Relaxed structures: Cr23C6

In Cr23C6, one C atom in 6 was replaced by S or Cl. All runs used one cell of 29 atoms, in which the atoms and the lattice relaxed.

S substituting for C in Cr23C6 (Fm-3m), 1 in 6, relaxed in r2SCAN:
{"group": "I4mm", "cell": {"a": 7.499, "c": 10.514}, "sites": [["C", "2a", 0, 0, 0.7198], ["C", "8c", 0.2207, 0.2207, 0.4976], ["Cr", "2a", 0, 0, 0.01], ["Cr", "4b", 0, 0.5, 0.2491], ["Cr", "8c", 0.1675, 0.1675, 0.8313], ["Cr", "8c", 0.1793, 0.1793, 0.1661], ["Cr", "8d", 0, 0.2373, 0.6192], ["Cr", "8d", 0, 0.2506, 0.3843], ["Cr", "8d", 0, 0.3386, 0.0012], ["S", "2a", 0, 0, 0.2731]]}

S substituting for C in Cr23C6 (Fm-3m), 1 in 6, relaxed in PBEsol:
{"group": "I4mm", "cell": {"a": 7.461, "c": 10.475}, "sites": [["C", "2a", 0, 0, 0.722], ["C", "8c", 0.2226, 0.2226, 0.4977], ["Cr", "2a", 0, 0, 0.0089], ["Cr", "4b", 0, 0.5, 0.2489], ["Cr", "8c", 0.1675, 0.1675, 0.8315], ["Cr", "8c", 0.1789, 0.1789, 0.1661], ["Cr", "8d", 0, 0.2362, 0.6186], ["Cr", "8d", 0, 0.2495, 0.3847], ["Cr", "8d", 0, 0.3383, 0.0011], ["S", "2a", 0, 0, 0.2727]]}

S substituting for C in Cr23C6 (Fm-3m), 1 in 6, relaxed in HSE06:
{"group": "I4mm", "cell": {"a": 7.434, "c": 10.425}, "sites": [["C", "2a", 0, 0, 0.7186], ["C", "8c", 0.2199, 0.2199, 0.4971], ["Cr", "2a", 0, 0, 0.0117], ["Cr", "4b", 0, 0.5, 0.2499], ["Cr", "8c", 0.1686, 0.1686, 0.8302], ["Cr", "8c", 0.1807, 0.1807, 0.1671], ["Cr", "8d", 0, 0.2373, 0.6194], ["Cr", "8d", 0, 0.2501, 0.384], ["Cr", "8d", 0, 0.3403, 0.0016], ["S", "2a", 0, 0, 0.2721]]}

S substituting for C in Cr23C6 (Fm-3m), 1 in 6, relaxed in HISS:
{"group": "I4mm", "cell": {"a": 7.4, "c": 10.385}, "sites": [["C", "2a", 0, 0, 0.7212], ["C", "8c", 0.219, 0.219, 0.4969], ["Cr", "2a", 0, 0, 0.0056], ["Cr", "4b", 0, 0.5, 0.2519], ["Cr", "8c", 0.1727, 0.1727, 0.827], ["Cr", "8c", 0.1821, 0.1821, 0.1689], ["Cr", "8d", 0, 0.2346, 0.6195], ["Cr", "8d", 0, 0.2504, 0.3836], ["Cr", "8d", 0, 0.3464, 0.0034], ["S", "2a", 0, 0, 0.2725]]}

Cl substituting for C in Cr23C6 (Fm-3m), 1 in 6, relaxed in r2SCAN:
{"group": "I4mm", "cell": {"a": 7.491, "c": 10.536}, "sites": [["C", "2a", 0, 0, 0.7207], ["C", "8c", 0.2208, 0.2208, 0.4987], ["Cl", "2a", 0, 0, 0.2772], ["Cr", "2a", 0, 0, 0.0022], ["Cr", "4b", 0, 0.5, 0.2499], ["Cr", "8c", 0.1686, 0.1686, 0.8307], ["Cr", "8c", 0.1772, 0.1772, 0.165], ["Cr", "8d", 0, 0.2378, 0.6197], ["Cr", "8d", 0, 0.2521, 0.3851], ["Cr", "8d", 0, 0.3383, 0.0007]]}

Cl substituting for C in Cr23C6 (Fm-3m), 1 in 6, relaxed in PBEsol:
{"group": "I4mm", "cell": {"a": 7.452, "c": 10.493}, "sites": [["C", "2a", 0, 0, 0.7229], ["C", "8c", 0.2228, 0.2228, 0.4988], ["Cl", "2a", 0, 0, 0.276], ["Cr", "2a", 0, 0, 0.0016], ["Cr", "4b", 0, 0.5, 0.2497], ["Cr", "8c", 0.1686, 0.1686, 0.8309], ["Cr", "8c", 0.1768, 0.1768, 0.1651], ["Cr", "8d", 0, 0.2367, 0.6192], ["Cr", "8d", 0, 0.2499, 0.3855], ["Cr", "8d", 0, 0.3382, 0.0006]]}

Cl substituting for C in Cr23C6 (Fm-3m), 1 in 6, relaxed in HSE06:
{"group": "I4mm", "cell": {"a": 7.427, "c": 10.44}, "sites": [["C", "2a", 0, 0, 0.7202], ["C", "8c", 0.2199, 0.2199, 0.4982], ["Cl", "2a", 0, 0, 0.2762], ["Cr", "2a", 0, 0, 0.0032], ["Cr", "4b", 0, 0.5, 0.2509], ["Cr", "8c", 0.1696, 0.1696, 0.8298], ["Cr", "8c", 0.1781, 0.1781, 0.166], ["Cr", "8d", 0, 0.2375, 0.6198], ["Cr", "8d", 0, 0.2513, 0.3846], ["Cr", "8d", 0, 0.3395, 0.0012]]}

Cl substituting for C in Cr23C6 (Fm-3m), 1 in 6, relaxed in HISS:
{"group": "I4mm", "cell": {"a": 7.411, "c": 10.358}, "sites": [["C", "2a", 0, 0, 0.735], ["C", "8c", 0.2184, 0.2184, 0.4985], ["Cl", "2a", 0, 0, 0.2747], ["Cr", "2a", 0, 0, 0.9884], ["Cr", "4b", 0, 0.5, 0.2549], ["Cr", "8c", 0.1766, 0.1766, 0.8259], ["Cr", "8c", 0.1783, 0.1783, 0.1667], ["Cr", "8d", 0, 0.2305, 0.6201], ["Cr", "8d", 0, 0.2524, 0.3834], ["Cr", "8d", 0, 0.3468, 0.0035]]}
